Monoclinic CaSn5Te6 from first principles

CaSn5Te6 was derived from MgSn5Te6 (C2/m) by replacing Mg by Ca.

Method
The geometry is from PBEsol (420 eV cutoff) under symmetry constraints. Single-point runs followed with the hybrid HSE06.

Computing times, on virtual CPUs of a shared AMD EPYC server
Method | k-points | One run
PBEsol | 4×4×4 | 64 s on 1 CPU
r2SCAN | 4×4×4 | 1.9 min on 1 CPU
HSE06 | 2×2×2 | 75 s on 1 CPU
One run is the wall time to compute the 12-atom cell from scratch, at fixed geometry with those k-points, plus any analysis of its bands, orbitals and charges, which differs between methods. Semilocal runs correct the energies, forces and stresses of HSE06 for a coarse k-mesh, and a single run's time leaves them out.

Spin-orbit coupling is left out of the properties listed below, though the crystal holds Te. For the thermal conductivity, force constants were fitted to randomly displaced supercells, with k-meshes of their own, for the phonons' Boltzmann equation with three-phonon, four-phonon and isotope scattering. The crystal is perfect, ordered and at its 0 K volume, and conduction and scattering by electrons are left out. With PBEsol, half of about 90 measured crystals came within a fifth and nine in ten within a factor of 1.7, not counting the softest and most anharmonic, for which no value is given. Heat that tunnels between modes is added, by Wigner's formula. Where vibrations are sensitive to thermal motion, as here, PBEsol has typically come out a sixth too low. The HSE06 k-mesh is coarse, which can put its gap about 0.05 eV off.

Structure
data_CaSn5Te6
_symmetry_space_group_name_H-M 'C2/m'
_symmetry_Int_Tables_number 12
_cell_length_a 7.721
_cell_length_b 13.378
_cell_length_c 7.726
_cell_angle_alpha 90
_cell_angle_beta 109.44
_cell_angle_gamma 90
loop_
_atom_site_label
_atom_site_fract_x
_atom_site_fract_y
_atom_site_fract_z
Ca1 0 0 0
Sn1 0 0.5 0.5
Sn2 0 0.3325 0
Sn3 0 0.1646 0.5
Te1 0.7489 0 0.248
Te2 0.2502 0.1667 0.25

Properties
Band gap (eV): PBEsol gives 0.30, HSE06 gives 0.62
Formation energy (eV/atom): PBEsol gives −0.501
Volume per atom (Å³): PBEsol gives 31.36
Mean lattice thermal conductivity at 300 K (W/(m K)): PBEsol gives 2.11

In PBEsol the gap is direct; the valence edge is mainly Te p and Sn s; the conduction edge is mainly Sn p and Te s.

Stability
At 0 K, PBEsol finds no imaginary vibration at the zone centre, though r2SCAN in a DFT program finds it unstable, with imaginary vibration at the zone centre (down to 27i cm⁻¹).